Crystal record: Ti3TaIr2 (Cmmm)

Ti3TaIr2 was derived from Ti3MoIr2 (Cmmm) by replacing Mo by Ta.

The DFT code relaxed the cell in r2SCAN, with the DFT code's soft PAW datasets, plane waves to 500 eV, Gaussian smearing of 0.1 eV. A copy was also relaxed with PBEsol.

Computing times, on virtual CPUs of a shared AMD EPYC server
Method | k-points | One run
r2SCAN | 9×9×12 | 74 s on 1 CPU
PBEsol | 9×9×12 | 44 s on 1 CPU
r2SCAN+rVV10+SOC | 9×9×12 | 1.7 min on 2 CPUs
HSE06 | 7×7×10 | 48 s on 6 CPUs
HISS | 7×7×10 | 50 s on 6 CPUs
PBEsol+DMFT (w2dynamics) | 12×8×8 | not given
One run is the wall time to compute the 6-atom cell from scratch, at fixed geometry with those k-points, plus any analysis of its bands, orbitals and charges, which differs between methods. DMFT's k-points and times are for primitive cells, which can have fewer atoms, and one run covers its bands and all the iterations of its loop.

The plasma energy is the unscreened one, from the bands' slopes on the Fermi surface, which was sampled on a fine grid of its own, and not on the k-mesh. It is not the plasmon's energy, which is shifted by transitions between bands. Among metals that have been measured, Drude fits to optical data mostly come within 10% of such values for simple and noble metals. They are up to about 40% lower for transition metals and their compounds, and lower still for strongly correlated ones. The mean over directions is a root mean square. Spin-orbit coupling can matter with Ir and Ta: in tests on metals with 5d elements, it lowered the plasma energy by 5% typically and 17% at most. The resistivity is only the part that phonons cause in a perfect, ordered crystal, by the Boltzmann equation with harmonic phonons and no thermal expansion. In tests, half of 74 compounds measured 1.1 to 2 times r2SCAN's value, or 1.2 to 2.1 times PBEsol's, in part from their defects. A quarter measured more, carbides often several times as much, and a few about a third less than was computed. Spin-orbit coupling is left out, and can matter with Ir or Ta: in tests with Ta, W, Re, Ir and Pt, leaving it out put the resistivity 4 to 36% low. The mean over directions is the inverse of the mean conductivity, and is near a polycrystal's value.

The crystal is orthorhombic (Cmmm). Its primitive cell in extended XYZ format, in Å:
6
Lattice="2.2437 -6.7272 0 2.2437 6.7272 0 0 0 3.0587" pbc="T T T"
Ti 0 0 0
Ti 2.244 -2.274 0
Ti 2.244 2.274 0
Ta 2.244 0 1.529
Ir 2.244 -4.471 1.529
Ir 2.244 4.471 1.529

Property | r2SCAN | PBEsol
Formation energy (eV/atom) | −0.707 | −0.649
Volume per atom (Å³) | 15.39 | 15.08
Resistivity from phonons at 300 K (mean over directions), in μΩ cm | 24.2 | 19.4
Drude plasma energy (mean over directions), in eV | 3.96 | 4.23

It has no band gap in r2SCAN, and the states at the Fermi level are mainly Ti d and Ta d. It has none in HSE06 or HISS either. Dynamical mean-field theory (PBEsol+DMFT in w2dynamics; U = 3.7 eV and J = 0.57 eV on Ti d) describes the paramagnet at 600 K. Such results depend on U and J. The paramagnet is a Fermi liquid. It has a mass enhancement of 1.1 and no large unscreened d moment.

At 0 K, r2SCAN finds no imaginary vibration in a supercell of 216 atoms.